BeCd2STe2 (I-4m2)

BeCd2STe2 was modelled from MgCd2STe2 (I-4m2; itself made from CdTe by substitution) by replacing Mg by Be.

VASP relaxed the cell in PBEsol, with PBE PAW potentials (Be, S, Cd, Te), a 450 eV cutoff, Gaussian smearing of 0.02 eV. That geometry also served for the hybrid HSE06@PBE (GPAW). A copy was also relaxed with the machine-learned potential PET-OMAD-S.

Computing times, on virtual CPUs of a shared Intel Xeon server
Method | k-points | One run
PBEsol (VASP) | 6×6×6 | not given
rSCAN (VASP) | 6×6×6 | not given
HSE06@PBE (GPAW) | 3×3×3 | 2.6 min on 2 CPUs
PET-OMAD-S | n/a | under 1 s on 1 CPU
One run is the wall time to compute the 6-atom cell from scratch, at fixed geometry with those k-points, plus any analysis of its bands, orbitals and charges, which differs between methods.

Spin-orbit coupling is left out of the properties listed below, though the crystal holds Te. The formation energy's elemental references include the S8 molecule. The thermal expansion is from quasi-harmonic theory to first order, for the perfect crystal. Against 85 measured crystals, PBEsol's mean coefficient was typically 8% off in insulators and 12% in metals, mostly too low, and one time in ten a quarter off or more. The phonons were computed in supercells, with k-meshes of their own. The learned potential's expansion is only a rough guide: typically 10% off PBEsol's, and at times a third or more.

{"space_group": "I-4m2 (No. 119)", "abc_angstrom": [4.189, 4.189, 18.292], "angles": [90, 90, 90], "sites": [["Be", "2a", 0, 0, 0], ["S", "2c", 0, 0.5, 0.25], ["Cd", "4e", 0, 0, 0.3287], ["Te", "4f", 0.5, 0, 0.0716]]}

At 0 K, PBEsol finds no imaginary vibration at the zone centre.

Property | PBEsol | HSE06@PBE | PET-OMAD-S
Band gap (eV) | 0.93 | 1.73 | n/a
Formation energy (eV/atom) | −0.405 | n/a | −0.416
Volume per atom (Å³) | 26.75 | n/a | 26.69
Mean linear thermal expansion coefficient at 300 K (10⁻⁶/K) | 6.24 | n/a | 6.91

In PBEsol the gap is direct; the valence edge is mainly Te p; the conduction edge is mainly Cd s, Te s and S s. rSCAN in the program VASP disagrees on the formation energy, giving −0.557 eV/atom.